Relaxed structures: Cd2HgS2Te

One point defect at a time was put into Cd2HgS2Te: Cd vacancy (next to 3 S and 1 Te); Cd vacancy (next to 1 S and 3 Te); Te-on-Hg antisite. The perfect cell has 24 atoms. Its lattice was held, and the atoms relaxed.

Cd2HgS2Te (P3m1), relaxed in PBEsol (VASP):
{"group": "P3m1", "cell": {"a": 4.286, "c": 10.549}, "sites": [["Cd", "1a", 0, 0, 0.9777], ["Cd", "1c", "2/3", "1/3", 0.3574], ["Hg", "1b", "1/3", "2/3", 0.6662], ["S", "1b", "1/3", "2/3", 0.9094], ["S", "1c", "2/3", "1/3", 0.5949], ["Te", "1a", 0, 0, 0.2443]]}

A neutral Cd vacancy (next to 3 S and 1 Te) in Cd2HgS2Te (P3m1), 24-atom cell, relaxed in PBEsol (VASP):
{"group": "P3m1", "cell": {"a": 8.573, "c": 10.549}, "sites": [["Cd", "1b", "1/3", "2/3", 0.6413], ["Cd", "3d", 0.0116, 0.5058, 0.0362], ["Cd", "3d", 0.3128, 0.1564, 0.6403], ["Hg", "1c", "2/3", "1/3", 0.3331], ["Hg", "3d", 0.1676, 0.3351, 0.3173], ["S", "1b", "1/3", "2/3", 0.4059], ["S", "1c", "2/3", "1/3", 0.0904], ["S", "3d", 0.1627, 0.3255, 0.0827], ["S", "3d", 0.3303, 0.1652, 0.4056], ["Te", "1a", 0, 0, 0.7875], ["Te", "3d", 0.5026, 0.0053, 0.758]]}

A neutral Cd vacancy (next to 1 S and 3 Te) in Cd2HgS2Te (P3m1), 24-atom cell, relaxed in PBEsol (VASP):
{"group": "P3m1", "cell": {"a": 8.573, "c": 10.549}, "sites": [["Cd", "1a", 0, 0, 0.0305], ["Cd", "3d", 0.001, 0.5005, 0.013], ["Cd", "3d", 0.3454, 0.1727, 0.6456], ["Hg", "1c", "2/3", "1/3", 0.3317], ["Hg", "3d", 0.1771, 0.3542, 0.3386], ["S", "1b", "1/3", "2/3", 0.4322], ["S", "1c", "2/3", "1/3", 0.0837], ["S", "3d", 0.1677, 0.3353, 0.0929], ["S", "3d", 0.3325, 0.1663, 0.4062], ["Te", "1a", 0, 0, 0.7575], ["Te", "3d", 0.0503, 0.5252, 0.7441]]}

A neutral Te-on-Hg antisite in Cd2HgS2Te (P3m1), 24-atom cell, relaxed in PBEsol (VASP):
24
Lattice="8.5725 0 0 -4.2863 7.424 0 0 0 10.549" pbc="T T T"
Cd 6.319 3.761 0.109
Cd 8.375 0.22 0.195
Cd 1.845 3.757 0.196
Cd 4.126 0.083 0.263
S 4.108 2.599 0.842
S -2.349 6.261 0.835
S 1.986 6.267 0.923
S -0.222 2.592 0.976
Hg 4.121 2.474 3.318
Hg -2.218 6.34 3.306
Hg 2.304 6.084 3.392
S 4.374 4.902 4.233
S 6.674 1.297 4.262
Te 0.387 2.249 4.267
S 0.067 4.705 4.267
S 3.319 0.558 4.659
Cd 1.906 1.369 6.742
Cd 6.293 1.156 6.769
Cd 4.337 4.918 6.751
Cd 0.002 5.099 6.776
Te -2.093 3.678 7.868
Te 4.105 0.1 8.031
Te 2.132 3.813 7.955
Te 4.184 7.38 7.954
